Relaxed structures: NaZn13

In NaZn13, every Na atom was replaced by Li, Mg or K. Each began in the structure of NaZn13, and the atoms and the lattice relaxed within its symmetry.

NaZn13 (Fm-3c), relaxed in PBEsol (VASP):
{"group": "Fm-3c", "cell": {"a": 12.039}, "sites": [["Na", "8a", 0.25, 0.25, 0.25], ["Zn", "8b", 0, 0, 0], ["Zn", "96i", 0, 0.1193, 0.1805]]}

LiZn13 (Fm-3c), relaxed in PBEsol (VASP):
{"group": "Fm-3c", "cell": {"a": 12.0}, "sites": [["Li", "8a", 0.25, 0.25, 0.25], ["Zn", "8b", 0, 0, 0], ["Zn", "96i", 0, 0.1196, 0.1808]]}

KZn13 (Fm-3c), relaxed in PBEsol (VASP):
{"group": "Fm-3c", "cell": {"a": 12.111}, "sites": [["K", "8a", 0.25, 0.25, 0.25], ["Zn", "8b", 0, 0, 0], ["Zn", "96i", 0, 0.1191, 0.1801]]}

MgZn13 (Fm-3c), held on the lattice of NaZn13, relaxed in PBEsol (VASP):
{"group": "Fm-3c", "cell": {"a": 12.04}, "sites": [["Mg", "8a", 0.25, 0.25, 0.25], ["Zn", "8b", 0, 0, 0], ["Zn", "96i", 0, 0.1199, 0.1807]]}
